Relaxed structures: ZrSnTe

In ZrSnTe, every Sn atom was replaced by Si or Ge. Each began in the structure of ZrSnTe, and the atoms and the lattice relaxed within its symmetry.

ZrSiTe (P4/nmm), relaxed in PBE (VASP) (doubtful):
{"group": "P4/nmm", "origin": 2, "cell": {"a": 3.685, "c": 10.213}, "sites": [["Si", "2a", 0.25, 0.75, 0], ["Te", "2c", 0.25, 0.25, 0.3442], ["Zr", "2c", 0.25, 0.25, 0.7906]]}

ZrGeTe (P4/nmm), held on the lattice of ZrSnTe, relaxed in PBE (VASP):
{"group": "P4/nmm", "origin": 2, "cell": {"a": 4.108, "c": 8.785}, "sites": [["Ge", "2a", 0.25, 0.75, 0], ["Te", "2c", 0.25, 0.25, 0.3756], ["Zr", "2c", 0.25, 0.25, 0.7527]]}
